Relaxed structures: HfTiV2O8

Biaxial strain was applied to HfTiV2O8 in the (010) plane. Positive strain is tensile. Indices refer to the conventional cell of the ordered crystal (Cmm2). On the tetragonal axes of the simpler crystal in which Ti and Hf aren't told apart, (010) is of the type {110}. The atoms and the rest of the lattice relaxed, so that the only stress is the imposed one.

HfTiV2O8 (Cmm2), spin-polarized, relaxed in r2SCAN (VASP):
{"group": "Cmm2", "cell": {"a": 6.47, "b": 6.517, "c": 6.029}, "sites": [["Hf", "2b", 0, 0.5, 0.5051], ["O", "4d", 0.1996, 0.5, 0.2398], ["O", "4d", 0.2096, 0.5, 0.7668], ["O", "4e", 0, 0.1864, 0.4985], ["O", "4e", 0, 0.207, 0.9988], ["Ti", "2a", 0, 0, 0.2357], ["V", "2a", 0, 0, 0.7465], ["V", "2b", 0, 0.5, 0.0048]]}

HfTiV2O8 (Cmm2), -2% biaxial strain in the (010) plane, spin-polarized, relaxed in r2SCAN (VASP):
{"group": "Cmm2", "cell": {"a": 6.358, "b": 6.576, "c": 5.877}, "sites": [["Hf", "2b", 0, 0.5, 0.5056], ["O", "4d", 0.2006, 0.5, 0.2391], ["O", "4d", 0.2101, 0.5, 0.7695], ["O", "4e", 0, 0.1883, 0.4987], ["O", "4e", 0, 0.2087, 0.9973], ["Ti", "2a", 0, 0, 0.2346], ["V", "2a", 0, 0, 0.7468], ["V", "2b", 0, 0.5, 0.0039]]}

HfTiV2O8 (Cmm2), -2% biaxial strain in the (010) plane, spin-polarized, relaxed in PBEsol (VASP):
{"group": "Cmm2", "cell": {"a": 6.354, "b": 6.587, "c": 5.823}, "sites": [["Hf", "2b", 0, 0.5, 0.4986], ["O", "4d", 0.2015, 0.5, 0.2308], ["O", "4d", 0.2047, 0.5, 0.768], ["O", "4e", 0, 0.1889, 0.5038], ["O", "4e", 0, 0.2018, 0.9908], ["Ti", "2a", 0, 0, 0.2529], ["V", "2a", 0, 0, 0.7664], ["V", "2b", 0, 0.5, 0.9953]]}

HfTiV2O8 (Cmm2), -1% biaxial strain in the (010) plane, spin-polarized, relaxed in r2SCAN (VASP):
{"group": "Cmm2", "cell": {"a": 6.423, "b": 6.55, "c": 5.936}, "sites": [["Hf", "2b", 0, 0.5, 0.5049], ["O", "4d", 0.2003, 0.5, 0.2387], ["O", "4d", 0.2097, 0.5, 0.7676], ["O", "4e", 0, 0.1875, 0.4988], ["O", "4e", 0, 0.2076, 0.9971], ["Ti", "2a", 0, 0, 0.2378], ["V", "2a", 0, 0, 0.7491], ["V", "2b", 0, 0.5, 0.0037]]}

HfTiV2O8 (Cmm2), -1% biaxial strain in the (010) plane, spin-polarized, relaxed in PBEsol (VASP):
{"group": "Cmm2", "cell": {"a": 6.419, "b": 6.565, "c": 5.882}, "sites": [["Hf", "2b", 0, 0.5, 0.4985], ["O", "4d", 0.2012, 0.5, 0.2313], ["O", "4d", 0.204, 0.5, 0.7674], ["O", "4e", 0, 0.188, 0.5033], ["O", "4e", 0, 0.2011, 0.9898], ["Ti", "2a", 0, 0, 0.2545], ["V", "2a", 0, 0, 0.7682], ["V", "2b", 0, 0.5, 0.9952]]}

HfTiV2O8 (Cmm2), +1% biaxial strain in the (010) plane, spin-polarized, relaxed in PBEsol (VASP):
{"group": "Cmm2", "cell": {"a": 6.529, "b": 6.549, "c": 6.001}, "sites": [["Hf", "2b", 0, 0.5, 0.5009], ["O", "4d", 0.1865, 0, 0.4981], ["O", "4d", 0.2002, 0, 0.0127], ["O", "4e", 0, 0.2974, 0.2346], ["O", "4e", 0, 0.2994, 0.7678], ["Ti", "2a", 0, 0, 0.7407], ["V", "2a", 0, 0, 0.2274], ["V", "2b", 0, 0.5, 0.0044]]}

HfTiV2O8 (Cmm2), +2% biaxial strain in the (010) plane, spin-polarized, relaxed in PBEsol (VASP):
{"group": "Cmm2", "cell": {"a": 6.517, "b": 6.614, "c": 6.061}, "sites": [["Hf", "2b", 0, 0.5, 0.5003], ["O", "4d", 0.186, 0, 0.4991], ["O", "4d", 0.2, 0, 0.0149], ["O", "4e", 0, 0.298, 0.236], ["O", "4e", 0, 0.2997, 0.7673], ["Ti", "2a", 0, 0, 0.737], ["V", "2a", 0, 0, 0.2243], ["V", "2b", 0, 0.5, 0.0039]]}

HfTiV2O8 (Cmm2), +2% biaxial strain in the (010) plane, other dimensions held, spin-polarized, relaxed in r2SCAN (VASP):
{"group": "Cmm2", "cell": {"a": 6.586, "b": 6.617, "c": 6.116}, "sites": [["Hf", "2b", 0, 0.5, 0.5017], ["O", "4d", 0.1868, 0, 0.4986], ["O", "4d", 0.1993, 0, 0.018], ["O", "4e", 0, 0.2976, 0.2408], ["O", "4e", 0, 0.2982, 0.7654], ["Ti", "2a", 0, 0, 0.7274], ["V", "2a", 0, 0, 0.2187], ["V", "2b", 0, 0.5, 0.0066]]}

HfTiV2O8 (Cmm2), +2% biaxial strain in the (010) plane, other dimensions held, spin-polarized, relaxed in PBEsol (VASP):
{"group": "Cmm2", "cell": {"a": 6.545, "b": 6.614, "c": 6.061}, "sites": [["Hf", "2b", 0, 0.5, 0.5009], ["O", "4d", 0.1863, 0, 0.4993], ["O", "4d", 0.1999, 0, 0.0158], ["O", "4e", 0, 0.2981, 0.2364], ["O", "4e", 0, 0.2995, 0.7672], ["Ti", "2a", 0, 0, 0.7346], ["V", "2a", 0, 0, 0.2226], ["V", "2b", 0, 0.5, 0.0047]]}
